Relaxed structures: Ag2CdSnSe4

In Ag2CdSnSe4, one Se atom in 20 was replaced by P or Te. All runs used one cell of 40 atoms, in which the atoms and the lattice relaxed.

Ag2CdSnSe4 (I-42m), relaxed in HSE06:
{"group": "I-42m", "cell": {"a": 6.019, "c": 12.488}, "sites": [["Ag", "4d", 0, 0.5, 0.25], ["Cd", "2a", 0, 0, 0], ["Se", "8i", 0.2407, 0.2407, 0.3779], ["Sn", "2b", 0, 0, 0.5]]}

P substituting for Se in Ag2CdSnSe4 (I-42m), 1 in 20, spin-polarized, relaxed in HSE06:
40
Lattice="-2.9512 -8.9585 -6.2605 8.9918 -3.036 6.2659 -8.9872 3.0328 6.2575" pbc="T T T"
Ag 0.015 -8.976 -3.168
Ag -2.977 -5.926 -3.13
Se 1.59 -7.543 -1.558
Se -1.501 -4.367 -1.557
Se -4.391 -7.482 -1.496
Sn -2.951 -8.955 0.002
Sn 3.024 -9 -0.032
Cd 0.027 -5.974 -0.048
Cd -5.99 -5.909 0.019
Sn -3.003 -3.005 -0.005
Se 1.587 -10.437 1.508
Se -1.469 -7.534 1.523
Se 4.435 -7.549 1.52
Se -10.417 -4.357 1.537
Se 1.555 -4.415 1.501
Se -1.56 -1.521 1.487
Se -4.361 -4.458 1.578
Ag 2.757 -6.202 3.125
Ag -5.942 -2.957 3.083
Ag -0.036 -2.992 3.106
Ag -2.965 0.048 3.126
Ag 0.294 -8.762 3.154
Ag -2.914 -6.043 3.171
Se -4.554 -7.461 4.706
Se 4.402 -4.72 4.72
Se 1.426 -1.453 4.723
Se -4.515 -1.415 4.728
Se -7.274 1.614 4.708
P 1.526 -7.464 4.824
Se -1.415 -4.549 4.759
Cd -2.927 -8.939 6.244
Sn 0.075 -6.016 6.249
Cd -2.961 -2.978 6.261
Cd 2.958 -3.022 6.255
Sn -5.939 0.047 6.256
Se 1.443 -4.534 7.832
Se -1.431 -1.432 7.814
Se -4.516 1.436 7.837
Ag 0.103 -2.869 9.444
Ag -3.091 -0.122 9.455

P substituting for Se in Ag2CdSnSe4 (I-42m), 1 in 20, spin-polarized, relaxed in PBEsol:
40
Lattice="-2.9636 -8.9065 -6.0893 8.9511 -2.9928 6.095 -8.9456 2.9898 6.0854" pbc="T T T"
Ag 0.002 -8.915 -3.086
Ag -2.972 -5.902 -3.039
Se 1.543 -7.467 -1.563
Se -4.425 -7.416 -1.516
Se -1.49 -4.39 -1.539
Sn -2.968 -8.899 -0.01
Sn 2.985 -8.919 -0.005
Cd -11.887 -5.902 0.005
Cd 0.023 -5.949 -0.006
Cd -6.029 -5.834 -0.048
Sn -2.984 -2.978 0.016
Se 1.526 -10.373 1.541
Se -1.485 -7.481 1.55
Se 4.431 -7.46 1.549
Se -10.392 -4.363 1.536
Se 1.547 -4.428 1.549
Se -1.526 -1.502 1.538
Se -4.403 -4.459 1.561
Ag -5.935 -2.953 2.999
Ag -0.018 -2.991 3.034
Ag -2.964 0.043 3.049
Ag 0.154 -8.791 3.11
Ag 2.85 -6.071 3.107
Ag -2.94 -5.979 3.074
P 1.499 -7.428 4.534
Se 4.444 -4.571 4.545
Se 1.448 -1.454 4.533
Se -4.486 -1.446 4.539
Se -7.352 1.525 4.529
Se -4.515 -7.415 4.55
Se -1.438 -4.506 4.572
Sn 0.092 -6.022 6.021
Cd -2.957 -2.974 6.086
Cd 2.95 -2.99 6.091
Sn -5.933 0.015 6.086
Se 1.445 -4.501 7.638
Se -1.452 -1.443 7.643
Se -4.481 1.453 7.637
Ag 0.049 -2.925 9.15
Ag -3.027 -0.046 9.167

P substituting for Se in Ag2CdSnSe4 (I-42m), 1 in 20, spin-polarized, relaxed in r2SCAN:
40
Lattice="-2.9484 -8.9342 -6.2308 8.974 -3.0261 6.2382 -8.9679 3.0217 6.2269" pbc="T T T"
Ag 0.002 -8.947 -3.168
Ag -2.997 -5.879 -3.114
Se 1.583 -7.515 -1.584
Se -1.489 -4.352 -1.57
Se -4.389 -7.446 -1.501
Cd 0.031 -5.959 -0.06
Sn 3.008 -8.972 -0.037
Sn -2.946 -8.935 -0.006
Cd -5.974 -5.89 0.042
Sn -3 -2.997 -0.001
Se 1.567 -10.414 1.512
Se -1.444 -7.526 1.522
Se 4.409 -7.504 1.526
Se 1.547 -4.405 1.504
Se -1.549 -1.508 1.494
Se -4.327 -4.468 1.604
Se -10.421 -4.337 1.554
Ag -5.914 -2.951 3.049
Ag 2.692 -6.201 3.123
Ag -0.047 -2.996 3.088
Ag -2.948 0.064 3.104
Ag 0.33 -8.708 3.156
Ag -2.883 -6.076 3.171
Se -4.553 -7.459 4.667
Se 4.374 -4.715 4.677
Se -1.421 -4.538 4.724
Se 1.426 -1.46 4.672
Se -4.495 -1.412 4.678
Se -7.254 1.625 4.661
P 1.533 -7.454 4.819
Cd -2.915 -8.913 6.214
Sn 0.077 -6.003 6.226
Cd -2.961 -2.969 6.226
Cd 2.945 -3.021 6.22
Sn -5.92 0.048 6.221
Se 1.44 -4.511 7.822
Se -1.431 -1.437 7.79
Se -4.498 1.427 7.826
Ag 0.111 -2.844 9.415
Ag -3.09 -0.151 9.421

Te substituting for Se in Ag2CdSnSe4 (I-42m), 1 in 20, relaxed in HSE06:
40
Lattice="-3.0015 -9.0583 -6.2638 9.0616 -3.0315 6.2534 -9.068 3.0387 6.2667" pbc="T T T"
Ag 0.014 -9.044 -3.157
Ag -3.044 -6.032 -3.091
Se -4.461 -7.641 -1.521
Se 1.576 -7.609 -1.532
Se -1.572 -4.482 -1.507
Cd 6.051 -12.066 0.009
Sn 3.034 -9.063 -0.017
Cd 0.015 -6.048 -0.001
Sn -3.007 -3.02 0.019
Cd -5.962 -6.096 0.067
Se 1.603 -10.551 1.494
Se -1.573 -7.606 1.51
Se 4.51 -7.623 1.496
Se 1.57 -4.459 1.51
Se -1.552 -1.569 1.54
Se -4.443 -4.464 1.566
Se -10.54 -4.427 1.567
Ag -0.059 -9.161 3.026
Ag 3.132 -5.956 3.037
Ag -6.056 -3.012 3.113
Ag 0.02 -3.022 3.136
Ag -3.021 -0.018 3.127
Ag -2.975 -6.031 3.151
Te 1.497 -7.523 4.631
Se -4.568 -7.469 4.733
Se 4.633 -4.576 4.743
Se -1.467 -4.535 4.748
Se 1.475 -1.457 4.729
Se -4.623 -1.424 4.725
Se -7.54 1.476 4.753
Cd -3.046 -2.973 6.242
Cd 3.019 -3.045 6.247
Sn -0.043 -5.984 6.3
Sn -6.057 0.038 6.255
Sn 0.006 -0.024 6.251
Se 1.44 -4.552 7.813
Se -1.458 -1.451 7.784
Se -4.601 1.446 7.82
Ag -0.035 -3.015 9.411
Ag -2.99 0.016 9.391

Te substituting for Se in Ag2CdSnSe4 (I-42m), 1 in 20, relaxed in PBEsol:
40
Lattice="-2.9743 -8.9965 -6.1099 9.0037 -3.0175 6.0979 -9.0114 3.0259 6.1133" pbc="T T T"
Ag 0.02 -8.981 -3.082
Ag -3.023 -5.996 -2.998
Se 1.549 -7.537 -1.552
Se -4.458 -7.567 -1.527
Se -1.54 -4.466 -1.526
Cd 6.021 -11.988 0.008
Sn 3.018 -9.003 -0.022
Cd 0.018 -6.004 -0.005
Sn -2.99 -2.997 0.017
Cd -5.922 -6.046 0.085
Se 1.586 -10.513 1.504
Se 4.517 -7.565 1.508
Se -1.537 -7.533 1.523
Se 1.545 -4.447 1.521
Se -4.422 -4.453 1.592
Se -10.491 -4.408 1.588
Se -1.519 -1.541 1.552
Ag -0.041 -9.104 2.933
Ag 3.121 -5.925 2.942
Ag -6.011 -2.991 3.03
Ag -2.942 -5.997 3.081
Ag 0.025 -3.003 3.055
Ag -2.995 -0.021 3.051
Te 1.511 -7.49 4.472
Se -4.514 -7.436 4.561
Se -1.469 -4.482 4.578
Se 4.578 -4.531 4.569
Se 1.483 -1.464 4.554
Se -4.576 -1.431 4.551
Se -7.51 1.502 4.579
Cd 2.99 -3.028 6.087
Cd -3.024 -2.944 6.085
Sn -6.016 0.048 6.096
Sn 0.003 -0.022 6.096
Sn -0.041 -5.942 6.15
Se -1.469 -1.458 7.648
Se 1.453 -4.502 7.679
Se -4.557 1.458 7.691
Ag -0.031 -2.988 9.181
Ag -2.974 0.016 9.164

Te substituting for Se in Ag2CdSnSe4 (I-42m), 1 in 20, relaxed in r2SCAN:
40
Lattice="-2.9959 -9.0457 -6.2336 9.0467 -3.0262 6.2208 -9.0551 3.0351 6.2375" pbc="T T T"
Ag 0.017 -9.023 -3.155
Ag -3.05 -6.029 -3.062
Se -4.474 -7.626 -1.523
Se 1.563 -7.588 -1.544
Se -1.569 -4.48 -1.517
Cd 6.036 -12.04 0.009
Sn 3.024 -9.046 -0.02
Cd 0.011 -6.036 -0.002
Sn -3.005 -3.013 0.022
Cd -5.96 -6.08 0.078
Se 1.603 -10.551 1.5
Se -1.561 -7.594 1.518
Se 4.515 -7.611 1.5
Se 1.564 -4.461 1.517
Se -4.433 -4.47 1.583
Se -10.536 -4.418 1.58
Se -1.537 -1.566 1.55
Ag -0.053 -9.165 3.004
Ag 3.146 -5.944 3.017
Ag -2.951 -6.031 3.141
Ag -6.048 -3.019 3.086
Ag 0.034 -3.019 3.122
Ag -3.012 -0.034 3.115
Te 1.499 -7.513 4.586
Se -4.558 -7.457 4.69
Se 4.623 -4.555 4.704
Se -1.47 -4.512 4.708
Se 1.482 -1.45 4.685
Se -4.625 -1.427 4.681
Se -7.544 1.487 4.716
Cd -3.051 -2.959 6.205
Cd 3.007 -3.038 6.213
Sn -6.055 0.044 6.223
Sn 0.003 -0.022 6.219
Sn -0.046 -5.971 6.268
Se 1.443 -4.537 7.792
Se -1.462 -1.459 7.76
Se -4.592 1.445 7.805
Ag -2.976 0.014 9.342
Ag -0.038 -3.012 9.367
